Relaxed structures: AgSn5

Films of AgSn5 with (100) faces were cut to different thicknesses. Each has the bulk's composition, and bare surfaces. The in-plane lattice was held at the bulk's, and all atoms relaxed.

AgSn5 (Cmmm), relaxed in PBEsol (Quantum ESPRESSO) (doubtful: it relaxed to a cell whose proportions differ from the given one's by over 8%):
{"group": "Cmmm", "cell": {"a": 5.072, "b": 14.689, "c": 3.961}, "sites": [["Ag", "2a", 0, 0, 0], ["Sn", "2c", 0, 0.5, 0.5], ["Sn", "4i", 0, 0.3268, 0], ["Sn", "4j", 0, 0.1478, 0.5]]}

The (100) surface of AgSn5 (Cmmm), 5.0 Å film, relaxed in r2SCAN (VASP):
12
Lattice="14.4193 0 0 0 4.2047 0 0 0 15.5109" pbc="T T F"
Sn 0 2.102 6.096
Sn 2.547 0 6.586
Sn 11.872 0 6.586
Sn 5.426 2.102 6.622
Sn 8.994 2.102 6.622
Ag 7.21 0 7.371
Ag 0 0 8.14
Sn 4.663 0 8.925
Sn 9.757 0 8.925
Sn 1.784 2.102 8.889
Sn 12.635 2.102 8.889
Sn 7.21 2.102 9.415

The (100) surface of AgSn5 (Cmmm), 5.0 Å film, relaxed in PBEsol (Quantum ESPRESSO):
12
Lattice="14.6884 0 0 0 3.9621 0 0 0 15.5109" pbc="T T F"
Sn 0 1.981 6.206
Sn 5.381 1.981 6.547
Sn 9.308 1.981 6.547
Sn 2.601 0 6.574
Sn 12.088 0 6.574
Ag 7.344 0 7.182
Ag 0 0 8.329
Sn 4.743 0 8.937
Sn 9.945 0 8.937
Sn 1.964 1.981 8.963
Sn 12.725 1.981 8.963
Sn 7.344 1.981 9.305

The (100) surface of AgSn5 (Cmmm), 7.5 Å film, relaxed in r2SCAN (VASP):
18
Lattice="14.4193 0 0 0 4.2047 0 0 0 18.0218" pbc="T T F"
Sn 5.462 2.102 6.391
Sn 8.957 2.102 6.391
Sn 0 2.102 6.455
Sn 2.171 0 6.671
Sn 12.248 0 6.671
Ag 7.21 0 7.019
Ag 0 0 9.011
Sn 4.66 0 9.011
Sn 9.759 0 9.011
Sn 2.149 2.102 9.011
Sn 7.21 2.102 9.011
Sn 12.27 2.102 9.011
Ag 7.21 0 11.002
Sn 2.171 0 11.35
Sn 12.248 0 11.35
Sn 0 2.102 11.567
Sn 5.462 2.102 11.63
Sn 8.957 2.102 11.63

The (100) surface of AgSn5 (Cmmm), 7.5 Å film, relaxed in PBEsol (Quantum ESPRESSO):
18
Lattice="14.6884 0 0 0 3.9621 0 0 0 18.0218" pbc="T T F"
Sn 5.238 1.981 6.509
Sn 9.451 1.981 6.509
Sn 2.544 0 6.601
Sn 12.144 0 6.601
Ag 7.344 0 6.73
Sn 0 1.981 6.666
Ag 0 0 9.011
Sn 4.771 0 9.011
Sn 9.918 0 9.011
Sn 2.211 1.981 9.011
Sn 7.344 1.981 9.011
Sn 12.478 1.981 9.011
Ag 7.344 0 11.292
Sn 2.544 0 11.421
Sn 12.144 0 11.421
Sn 0 1.981 11.356
Sn 5.238 1.981 11.513
Sn 9.451 1.981 11.513

The (100) surface of AgSn5 (Cmmm), 10.0 Å film, relaxed in r2SCAN (VASP):
24
Lattice="14.4193 0 0 0 4.2047 0 0 0 20.5327" pbc="T T F"
Sn 0 2.102 6.137
Sn 2.463 0 6.485
Sn 11.957 0 6.485
Sn 5.386 2.102 6.52
Sn 9.033 2.102 6.52
Ag 7.21 0 7.253
Ag 0 0 8.215
Sn 2.028 2.102 8.786
Sn 12.391 2.102 8.786
Sn 4.638 0 8.855
Sn 9.781 0 8.855
Sn 7.21 2.102 9.303
Sn 0 2.102 11.229
Sn 2.571 0 11.678
Sn 11.848 0 11.678
Sn 5.182 2.102 11.746
Sn 9.238 2.102 11.746
Ag 7.21 0 12.317
Ag 0 0 13.28
Sn 4.747 0 14.048
Sn 9.672 0 14.048
Sn 1.823 2.102 14.013
Sn 12.596 2.102 14.013
Sn 7.21 2.102 14.396

The (100) surface of AgSn5 (Cmmm), 10.0 Å film, relaxed in PBEsol (Quantum ESPRESSO):
24
Lattice="14.6884 0 0 0 3.9621 0 0 0 20.5327" pbc="T T F"
Sn 0 1.981 6.107
Sn 2.54 0 6.462
Sn 12.148 0 6.462
Sn 5.329 1.981 6.475
Sn 9.359 1.981 6.475
Ag 7.344 0 7.089
Ag 0 0 8.255
Sn 4.726 0 8.894
Sn 9.963 0 8.894
Sn 2.05 1.981 8.863
Sn 12.638 1.981 8.863
Sn 7.344 1.981 9.239
Sn 0 1.981 11.294
Sn 2.618 0 11.639
Sn 12.07 0 11.639
Sn 5.294 1.981 11.67
Sn 9.395 1.981 11.67
Ag 7.344 0 12.278
Ag 0 0 13.444
Sn 4.804 0 14.071
Sn 9.884 0 14.071
Sn 2.015 1.981 14.058
Sn 12.674 1.981 14.058
Sn 7.344 1.981 14.425
